Relaxed structures: Pt2P3N

In Pt2P3N, a fraction x of the N atoms was replaced by As. Every composition used one cell of 12 atoms with 2 of these sites, and the atoms and the lattice relaxed.

Pt4AsP6N (P1), relaxed in PBEsol (our DFT code):
12
Lattice="0.0224 -0.0175 -5.6558 -0.0241 5.6569 -0.079 5.6495 -0.0244 -0.0222" pbc="T T T"
Pt 2.859 2.742 -5.705
Pt 5.635 -0.035 -5.649
P 0.651 2.193 -5.064
P 3.506 0.622 -5.024
P 3.451 3.426 -3.525
P 0.456 5.18 -3.38
Pt 2.841 -0.014 -2.885
Pt 0.006 2.838 -2.873
N 5.134 0.491 -2.34
P 2.213 2.174 -2.256
P 5.015 3.414 -0.697
As 2.166 4.985 -0.72

Pt4AsP6N (P1), relaxed in HSE06 (VASP):
12
Lattice="0.0166 -0.0186 -5.6519 -0.0186 5.6525 -0.0778 5.6445 -0.0188 -0.0164" pbc="T T T"
Pt 5.629 -0.032 -5.636
P 0.647 2.194 -5.063
P 3.492 0.619 -5.023
P 3.443 3.422 -3.519
P 0.45 5.183 -3.369
Pt 2.831 -0.013 -2.878
Pt 0.006 2.838 -2.873
N 5.133 0.488 -2.34
P 2.216 2.18 -2.255
P 5.018 3.412 -0.684
As 2.173 4.984 -0.712
Pt 2.838 2.763 -0.047

Pt2AsP3 (P21), relaxed in PBEsol (our DFT code):
{"group": "P2_1", "cell": {"a": 5.767, "b": 5.766, "c": 5.769, "beta": 90.84}, "sites": [["As", "2a", 0.1154, 0.1135, 0.3646], ["P", "2a", 0.1146, 0.3855, 0.8666], ["P", "2a", 0.3896, 0.8881, 0.8617], ["P", "2a", 0.3899, 0.61, 0.3578], ["Pt", "2a", 0.0002, 0.506, 0.2392], ["Pt", "2a", 0.4911, 0.4968, 0.7512]]}

Pt2AsP3 (P21), relaxed in HSE06 (VASP):
{"group": "P2_1", "cell": {"a": 5.761, "b": 5.76, "c": 5.763, "beta": 90.72}, "sites": [["As", "2a", 0.1145, 0.113, 0.3638], ["P", "2a", 0.1139, 0.3861, 0.8658], ["P", "2a", 0.3902, 0.889, 0.861], ["P", "2a", 0.3905, 0.6094, 0.3573], ["Pt", "2a", 0.0001, 0.5055, 0.24], ["Pt", "2a", 0.4918, 0.497, 0.7513]]}
